Tetragonal Sr2PtH4 from first principles

The starting structure is a calculated one from the Alexandria database (agm003444961).

How was it computed?
Our DFT code relaxed the cell in HSE06, with our DFT code's soft PAW datasets, plane waves to 420 eV, Gaussian smearing of 0.02 eV. A copy was also relaxed with r2SCAN (our DFT code), LDA+SOC (our DFT code) and the machine-learned potential SevenNet-l3i5.

Computing times, on virtual CPUs of a shared AMD EPYC server
Method | k-points | One run
HSE06 (our DFT code) | 7×7×7 | 39 s on 2 CPUs
r2SCAN (our DFT code) | 7×7×7 | 17 s on 1 CPU
LDA+SOC (our DFT code) | 7×7×7 | 50 s on 1 CPU
r2SCAN+D3(BJ) (our DFT code) | 7×7×7 | 10 s on 1 CPU
N12-SX (VASP) | 4×4×4 | not given
SevenNet-l3i5 | n/a | under 1 s on 1 CPU
One run is the wall time to compute the 7-atom cell from scratch, at fixed geometry with those k-points, plus any analysis of its bands, orbitals and charges, which differs between methods. Semilocal runs correct the energies, forces and stresses of N12-SX (VASP) for a coarse k-mesh, and a single run's time leaves them out.

Where are the atoms?
data_Sr2PtH4
_symmetry_space_group_name_H-M 'I4/mmm'
_symmetry_Int_Tables_number 139
_cell_length_a 3.837
_cell_length_b 3.837
_cell_length_c 14.048
_cell_angle_alpha 90
_cell_angle_beta 90
_cell_angle_gamma 90
loop_
_atom_site_label
_atom_site_fract_x
_atom_site_fract_y
_atom_site_fract_z
H1 0 0.5 0.25
H2 0 0 0.1176
Sr1 0 0 0.3552
Pt1 0 0 0

Sr has 8 H at 2.42 to 2.74 Å.

What does the calculation predict?
Property | HSE06 | r2SCAN | LDA+SOC | SevenNet-l3i5
Band gap (eV) | 1.35 | 1.28 | 1.05 | n/a
Formation energy (eV/atom) | −0.674 | −0.707 | −0.709 | −0.593
Volume per atom (Å³) | 14.77 | 14.67 | 13.48 | 14.99
Bulk modulus (GPa) | n/a | n/a | 53 | 35
Harmonic-mean electron mass (m_e) | n/a | 0.392 | n/a | n/a
Harmonic-mean hole mass (m_e) | n/a | 0.52 | n/a | n/a
Shear modulus (GPa) | n/a | n/a | 29 | 20
Debye temperature from elasticity (K) | n/a | n/a | 293 | 244
Highest TO phonon at Γ (cm⁻¹) | 2054 | 2063 | 2004 | 2029

In HSE06 the gap is indirect.

What is known of its stability?
At 0 K, HSE06 finds no imaginary vibration at the zone centre.